Relaxed structures: NiCu

Films of NiCu with (001) faces were cut to different thicknesses. Each has the bulk's composition, and bare surfaces. Indices refer to the conventional cell of the ordered crystal (C2/m). On the cubic axes of the simpler crystal in which Ni and Cu aren't told apart, (001) is of the type {311}. The in-plane lattice was held at the bulk's, and all atoms relaxed.

The (001) surface of NiCu (C2/m), 4.2 Å film, relaxed in LDA (VASP):
4
Lattice="4.2391 0 0 -0.7101 2.3487 0 0 0 16.1592" pbc="T T F"
Cu 2.156 1.933 6.581
Ni 0.029 1.291 7.575
Ni 2.082 0.63 8.584
Cu 3.485 2.335 9.578

The (001) surface of NiCu (C2/m), 8.4 Å film, relaxed in LDA (VASP):
8
Lattice="4.2391 0 0 -0.7101 2.3487 0 0 0 20.3546" pbc="T T F"
Cu 2.155 1.933 6.578
Ni 0.023 1.289 7.575
Ni 2.098 0.634 8.579
Cu 3.515 2.345 9.651
Cu 1.417 1.71 10.703
Ni 3.544 1.072 11.776
Ni 1.38 0.417 12.78
Cu 2.777 2.121 13.777

The (001) surface of NiCu (C2/m), 12.6 Å film, relaxed in LDA (VASP):
12
Lattice="4.2391 0 0 -0.7101 2.3487 0 0 0 24.5501" pbc="T T F"
Cu 2.16 1.935 6.582
Ni 0.028 1.29 7.576
Ni 2.1 0.635 8.581
Cu 3.516 2.345 9.652
Cu 1.417 1.71 10.701
Ni 3.536 1.069 11.777
Ni 1.397 0.422 12.773
Cu 2.806 2.13 13.849
Cu 0.707 1.495 14.898
Ni 2.834 0.857 15.969
Ni 0.667 0.202 16.975
Cu 2.063 1.906 17.968

The (001) surface of NiCu (C2/m), 16.8 Å film, relaxed in LDA (VASP):
16
Lattice="4.2391 0 0 -0.7101 2.3487 0 0 0 28.7456" pbc="T T F"
Cu 2.162 1.935 6.577
Ni 0.029 1.291 7.575
Ni 2.103 0.636 8.576
Cu 3.519 2.346 9.653
Cu 1.42 1.711 10.698
Ni 3.54 1.07 11.779
Ni 1.4 0.423 12.77
Cu 2.807 2.13 13.852
Cu 0.707 1.496 14.894
Ni 2.825 0.854 15.975
Ni 0.685 0.207 16.967
Cu 2.094 1.915 18.048
Cu -0.005 1.28 19.092
Ni 2.121 0.641 20.169
Ni 3.485 2.335 21.17
Cu 1.353 1.691 22.169
